Relaxed structures: Sr2Ti2Sb2OF2

In Sr2Ti2Sb2OF2, one Sb atom in 8 was replaced by S or Sn. All runs used one cell of 36 atoms, in which the atoms and the lattice relaxed.

S substituting for Sb in Sr2Ti2Sb2OF2 (I4/mmm), 1 in 8, relaxed in r2SCAN:
36
Lattice="-0.0002 -8.181 -0.0001 8.181 0.0002 0.0001 -2.0451 -2.0451 10.4011" pbc="T T T"
Sb 0.002 -8.184 1.973
Sb 4.086 -8.185 1.978
Sb 0.004 -4.086 1.98
Sb 4.087 -4.088 1.973
Sr 6.137 -6.134 3.785
Sr 2.044 -2.047 3.848
Sr 2.044 -6.135 3.852
Sr 6.137 -2.046 3.852
F 2.044 -8.175 5.231
F 6.136 -8.142 5.247
F -0.039 -6.135 5.249
F 4.129 -6.135 5.247
F 2.044 -4.096 5.233
F 6.137 -4.129 5.25
F -0.006 -2.046 5.233
F 4.096 -2.046 5.231
Sr -0.012 -8.169 6.637
Sr 4.102 -8.17 6.635
Sr -0.012 -4.102 6.641
Sr 4.102 -4.102 6.637
Sb 2.048 -6.138 8.356
Sb 2.046 -2.044 8.369
Sb 6.134 -2.043 8.356
S 6.136 -6.135 8.676
O -0.014 -8.167 10.306
O 4.103 -8.168 10.31
O -0.012 -4.103 10.302
O 4.104 -4.104 10.306
Ti 2.044 -8.183 10.372
Ti 6.135 -8.167 10.364
Ti -0.009 -6.135 10.361
Ti 4.105 -6.136 10.364
Ti 2.046 -4.094 10.369
Ti 6.137 -4.099 10.361
Ti -0.003 -2.044 10.369
Ti 4.089 -2.046 10.372

S substituting for Sb in Sr2Ti2Sb2OF2 (I4/mmm), 1 in 8, relaxed in PBEsol:
36
Lattice="0.0003 -8.1097 0 8.1097 -0.0003 0 -2.0273 -2.0273 10.2915" pbc="T T T"
Sb 0.005 -8.114 1.959
Sb 4.051 -8.114 1.972
Sb 0.005 -4.05 1.962
Sb 4.05 -4.05 1.959
Sr 6.084 -6.081 3.738
Sr 2.027 -6.081 3.808
Sr 2.026 -2.029 3.806
Sr 6.083 -2.029 3.808
F 2.026 -8.104 5.179
F 6.084 -8.071 5.192
F -0.038 -6.081 5.194
F 4.093 -6.081 5.192
F 2.026 -4.061 5.181
F 6.084 -4.093 5.194
F -0.006 -2.029 5.181
F 4.061 -2.029 5.18
Sr -0.012 -8.097 6.576
Sr 4.068 -8.097 6.573
Sr -0.013 -4.068 6.579
Sr 4.068 -4.068 6.576
Sb 2.029 -6.084 8.26
Sb 2.029 -2.026 8.27
Sb 6.08 -2.026 8.26
S 6.081 -6.084 8.594
O -0.01 -8.1 10.192
O 4.065 -8.1 10.197
Ti 6.083 -8.098 10.247
Ti -0.011 -6.082 10.242
Ti 4.067 -6.082 10.247
O -0.01 -4.065 10.186
O 4.065 -4.065 10.192
Ti 6.082 -4.066 10.242
Ti 2.027 -8.112 10.267
Ti 2.028 -4.052 10.263
Ti 0.003 -2.027 10.263
Ti 4.053 -2.028 10.267

Sn substituting for Sb in Sr2Ti2Sb2OF2 (I4/mmm), 1 in 8, relaxed in r2SCAN:
36
Lattice="0.0001 -8.1715 0 8.1715 -0.0001 0 -2.0428 -2.0428 10.6294" pbc="T T T"
Ti 2.059 -8.171 0.004
Ti -0.001 -6.141 0.009
O 2.044 -6.129 0.015
Ti 4.085 -6.145 0.006
O 6.127 -6.13 0.019
Ti 2.055 -4.085 0.005
Ti 6.117 -4.087 0.009
Ti 0.001 -2.03 0.005
O 2.045 -2.041 0.012
Ti 4.086 -2.027 0.004
O 6.128 -2.042 0.015
Ti 6.112 -0.001 0.006
Sb 0.002 -8.174 2.031
Sb 4.084 -8.174 2.036
Sb 0.002 -4.084 2.024
Sb 4.084 -4.084 2.031
Sr 2.042 -6.127 3.904
Sr 6.13 -6.127 3.912
Sr 2.042 -2.044 3.92
Sr 6.13 -2.044 3.904
F 2.042 -8.17 5.311
F 6.13 -8.178 5.293
F 0.007 -6.128 5.295
F 4.079 -6.128 5.293
F 2.042 -4.088 5.313
F 6.13 -4.079 5.295
F -0.002 -2.044 5.313
F 4.088 -2.044 5.311
Sr -0.008 -8.163 6.715
Sr 4.093 -8.164 6.711
Sr -0.008 -4.094 6.717
Sr 4.094 -4.094 6.715
Sb 2.045 -6.13 8.598
Sn 6.126 -6.131 8.605
Sb 2.044 -2.042 8.6
Sb 6.127 -2.041 8.598

Sn substituting for Sb in Sr2Ti2Sb2OF2 (I4/mmm), 1 in 8, relaxed in PBEsol:
36
Lattice="0 -8.0857 0 8.0857 0 0 -2.0214 -2.0214 10.5571" pbc="T T T"
Ti 0 -6.076 0.015
O 2.022 -6.065 0.013
Ti 4.042 -6.078 0.005
O 6.063 -6.065 0.016
Ti 2.033 -4.043 0.011
Ti 6.052 -4.043 0.015
Ti 0 -2.01 0.011
O 2.022 -2.021 0.01
Ti 4.043 -2.008 0.002
O 6.064 -2.021 0.013
Ti 2.035 0 0.002
Ti 6.051 0 0.005
Sb 0.002 -8.087 2.024
Sb 4.041 -8.087 2.027
Sb 0.002 -4.041 2.023
Sb 4.041 -4.041 2.024
Sr 2.02 -6.062 3.873
Sr 6.066 -6.062 3.883
Sr 2.019 -2.023 3.889
Sr 6.066 -2.023 3.873
F 2.02 -8.084 5.273
F 6.065 -8.093 5.255
F 0.007 -6.064 5.259
F 4.036 -6.063 5.255
F 2.021 -4.045 5.277
F 6.065 -4.036 5.259
F -0.002 -2.022 5.277
F 4.045 -2.022 5.273
Sr -0.008 -8.077 6.672
Sr 4.051 -8.078 6.669
Sr -0.008 -4.051 6.675
Sr 4.051 -4.051 6.672
Sb 2.024 -6.066 8.534
Sn 6.062 -6.066 8.531
Sb 2.023 -2.02 8.535
Sb 6.063 -2.019 8.534
